Computed properties of Ga4PBi2Sb (P-42m)

Ga4PBi2Sb was derived from Ga4AsBi3 (P-43m) by replacing As by P, then replacing 33.3% of the Bi by Sb in an ordered pattern.

How was it computed?
We optimised the atoms and lattice with plane-wave r2SCAN in VASP, keeping the symmetry. For comparison we relaxed it with PBEsol (VASP) and the machine-learned potential PET-OMat-S.

Computing times, on virtual CPUs of a shared Intel Xeon server
Method | k-points | One run
r2SCAN (VASP) | 6×6×6 | 4 min on 2 CPUs
PBEsol (VASP) | 6×6×6 | 2.8 min on 1 CPU
rSCAN (VASP) | 6×6×6 | 5.2 min on 2 CPUs
rMS-RPBEl (VASP) | 6×6×6 | 4.5 min on 2 CPUs
HSE06 (VASP) | 6×6×6 | 28 min on 16 CPUs
PET-OMat-S | n/a | under 1 s on 1 CPU
One run is the wall time to compute the 8-atom cell from scratch, at fixed geometry with those k-points, plus any analysis of its bands, orbitals and charges, which differs between methods. HSE06 (VASP) takes its exact exchange from every second k-point along each axis.

The formation energy's elemental references include orthorhombic P. The density of states is a broadened average over interpolated bands, and can be 20% or more from the value at the Fermi level itself.

Where are the atoms?
data_Ga4PBi2Sb
_symmetry_space_group_name_H-M 'P-42m'
_symmetry_Int_Tables_number 111
_cell_length_a 6.052
_cell_length_b 6.052
_cell_length_c 6.097
_cell_angle_alpha 90
_cell_angle_beta 90
_cell_angle_gamma 90
loop_
_atom_site_label
_atom_site_fract_x
_atom_site_fract_y
_atom_site_fract_z
Ga1 0.2354 0.7646 0.2287
P1 0 0 0
Sb1 0.5 0.5 0
Bi1 0 0.5 0.5

What is known of its stability?
At 0 K, PBEsol finds no imaginary vibration at the zone centre. Its r2SCAN energy of mixing from Ga4PBi3 and Ga4PSb3 in the P-43m structure is +5 meV/atom.

What does the calculation predict?
Property | Method and value
Formation energy (eV/atom) | r2SCAN gives −0.124, PBEsol gives −0.037, PET-OMat-S gives −0.056
Volume per atom (Å³) | r2SCAN gives 27.91, PBEsol gives 27.63, PET-OMat-S gives 29.24
Bulk modulus (GPa) | r2SCAN gives 53, PBEsol gives 51, PET-OMat-S gives 44
Density of states within 0.4 eV of E_F (states/eV per atom) | r2SCAN gives 0.06, PBEsol gives 0.10

It has no band gap in r2SCAN, and the states at the Fermi level are mainly Bi p and Ga p. It has none in HSE06 either.